Relaxed structures: Sn3Si5C6Ge2

In Sn3Si5C6Ge2, every Sn atom was replaced by Zr, Nb or Pb. Each began in the structure of Sn3Si5C6Ge2, and the atoms and the lattice relaxed within its symmetry.

Sn3Si5C6Ge2 (P3m1), unstable to distortion according to a learned potential, relaxed in r2SCAN+rVV10 (VASP):
{"group": "P3m1", "cell": {"a": 3.285, "c": 25.566}, "sites": [["C", "1a", 0, 0, 0.2477], ["C", "1a", 0, 0, 0.4602], ["C", "1a", 0, 0, 0.7963], ["C", "1a", 0, 0, 0.9912], ["C", "1c", "2/3", "1/3", 0.3655], ["C", "1c", "2/3", "1/3", 0.8937], ["Ge", "1b", "1/3", "2/3", 0.1123], ["Ge", "1b", "1/3", "2/3", 0.6749], ["Si", "1a", 0, 0, 0.0644], ["Si", "1a", 0, 0, 0.8691], ["Si", "1b", "1/3", "2/3", 0.7717], ["Si", "1c", "2/3", "1/3", 0.4397], ["Si", "1c", "2/3", "1/3", 0.9668], ["Sn", "1a", 0, 0, 0.3335], ["Sn", "1a", 0, 0, 0.5499], ["Sn", "1b", "1/3", "2/3", 0.2151]]}

Sn3Si5C6Ge2 (P3m1), unstable to distortion according to a learned potential, relaxed in rev-vdW-DF2 (VASP):
{"group": "P3m1", "cell": {"a": 3.296, "c": 25.754}, "sites": [["C", "1a", 0, 0, 0.2485], ["C", "1a", 0, 0, 0.4607], ["C", "1a", 0, 0, 0.7959], ["C", "1a", 0, 0, 0.9902], ["C", "1c", "2/3", "1/3", 0.3664], ["C", "1c", "2/3", "1/3", 0.8931], ["Ge", "1b", "1/3", "2/3", 0.1127], ["Ge", "1b", "1/3", "2/3", 0.6743], ["Si", "1a", 0, 0, 0.0631], ["Si", "1a", 0, 0, 0.8685], ["Si", "1b", "1/3", "2/3", 0.7713], ["Si", "1c", "2/3", "1/3", 0.4406], ["Si", "1c", "2/3", "1/3", 0.9659], ["Sn", "1a", 0, 0, 0.3343], ["Sn", "1a", 0, 0, 0.5507], ["Sn", "1b", "1/3", "2/3", 0.2158]]}

Zr3Si5C6Ge2 (P3m1), unstable to distortion according to a learned potential, relaxed in rev-vdW-DF2 (VASP):
{"group": "P3m1", "cell": {"a": 3.244, "c": 25.142}, "sites": [["C", "1a", 0, 0, 0.2616], ["C", "1a", 0, 0, 0.4822], ["C", "1a", 0, 0, 0.7775], ["C", "1a", 0, 0, 0.9768], ["C", "1c", "2/3", "1/3", 0.3876], ["C", "1c", "2/3", "1/3", 0.8771], ["Ge", "1b", "1/3", "2/3", 0.1145], ["Ge", "1b", "1/3", "2/3", 0.6573], ["Si", "1a", 0, 0, 0.0524], ["Si", "1a", 0, 0, 0.8529], ["Si", "1b", "1/3", "2/3", 0.7532], ["Si", "1c", "2/3", "1/3", 0.4619], ["Si", "1c", "2/3", "1/3", 0.9528], ["Zr", "1a", 0, 0, 0.3495], ["Zr", "1a", 0, 0, 0.5697], ["Zr", "1b", "1/3", "2/3", 0.2248]]}

Nb3Si5C6Ge2 (P3m1), unstable to distortion according to a learned potential, relaxed in rev-vdW-DF2 (VASP):
{"group": "P3m1", "cell": {"a": 3.156, "c": 24.824}, "sites": [["C", "1a", 0, 0, 0.2648], ["C", "1a", 0, 0, 0.4835], ["C", "1a", 0, 0, 0.7754], ["C", "1a", 0, 0, 0.9782], ["C", "1c", "2/3", "1/3", 0.3854], ["C", "1c", "2/3", "1/3", 0.8768], ["Ge", "1b", "1/3", "2/3", 0.1201], ["Ge", "1b", "1/3", "2/3", 0.6533], ["Nb", "1a", 0, 0, 0.3467], ["Nb", "1a", 0, 0, 0.5695], ["Nb", "1b", "1/3", "2/3", 0.2253], ["Si", "1a", 0, 0, 0.0547], ["Si", "1a", 0, 0, 0.8518], ["Si", "1b", "1/3", "2/3", 0.7503], ["Si", "1c", "2/3", "1/3", 0.4627], ["Si", "1c", "2/3", "1/3", 0.9535]]}

Pb3Si5C6Ge2 (P3m1), unstable to distortion according to a learned potential, relaxed in rev-vdW-DF2 (VASP):
{"group": "P3m1", "cell": {"a": 3.23, "c": 28.587}, "sites": [["C", "1a", 0, 0, 0.2764], ["C", "1a", 0, 0, 0.478], ["C", "1a", 0, 0, 0.79], ["C", "1a", 0, 0, 0.9655], ["C", "1c", "2/3", "1/3", 0.3941], ["C", "1c", "2/3", "1/3", 0.8776], ["Ge", "1b", "1/3", "2/3", 0.0878], ["Ge", "1b", "1/3", "2/3", 0.6808], ["Pb", "1a", 0, 0, 0.3531], ["Pb", "1a", 0, 0, 0.5631], ["Pb", "1b", "1/3", "2/3", 0.2267], ["Si", "1a", 0, 0, 0.0315], ["Si", "1a", 0, 0, 0.8557], ["Si", "1b", "1/3", "2/3", 0.7679], ["Si", "1c", "2/3", "1/3", 0.46], ["Si", "1c", "2/3", "1/3", 0.9437]]}

Pb3Si5C6Ge2 (P3m1), held on the lattice of Sn3Si5C6Ge2, relaxed in r2SCAN+rVV10 (VASP):
{"group": "P3m1", "cell": {"a": 3.285, "c": 25.562}, "sites": [["C", "1a", 0, 0, 0.2484], ["C", "1a", 0, 0, 0.4654], ["C", "1a", 0, 0, 0.7941], ["C", "1a", 0, 0, 0.9867], ["C", "1c", "2/3", "1/3", 0.3735], ["C", "1c", "2/3", "1/3", 0.8904], ["Ge", "1b", "1/3", "2/3", 0.1064], ["Ge", "1b", "1/3", "2/3", 0.6755], ["Pb", "1a", 0, 0, 0.3354], ["Pb", "1a", 0, 0, 0.5599], ["Pb", "1b", "1/3", "2/3", 0.2099], ["Si", "1a", 0, 0, 0.0594], ["Si", "1a", 0, 0, 0.8665], ["Si", "1b", "1/3", "2/3", 0.7704], ["Si", "1c", "2/3", "1/3", 0.447], ["Si", "1c", "2/3", "1/3", 0.963]]}

Pb3Si5C6Ge2 (P3m1), held on the lattice of Sn3Si5C6Ge2, relaxed in rev-vdW-DF2 (VASP):
{"group": "P3m1", "cell": {"a": 3.296, "c": 25.754}, "sites": [["C", "1a", 0, 0, 0.25], ["C", "1a", 0, 0, 0.4668], ["C", "1a", 0, 0, 0.7932], ["C", "1a", 0, 0, 0.9849], ["C", "1c", "2/3", "1/3", 0.3755], ["C", "1c", "2/3", "1/3", 0.8891], ["Ge", "1b", "1/3", "2/3", 0.1062], ["Ge", "1b", "1/3", "2/3", 0.6747], ["Pb", "1a", 0, 0, 0.3367], ["Pb", "1a", 0, 0, 0.5612], ["Pb", "1b", "1/3", "2/3", 0.2109], ["Si", "1a", 0, 0, 0.0574], ["Si", "1a", 0, 0, 0.8655], ["Si", "1b", "1/3", "2/3", 0.7697], ["Si", "1c", "2/3", "1/3", 0.4487], ["Si", "1c", "2/3", "1/3", 0.9615]]}
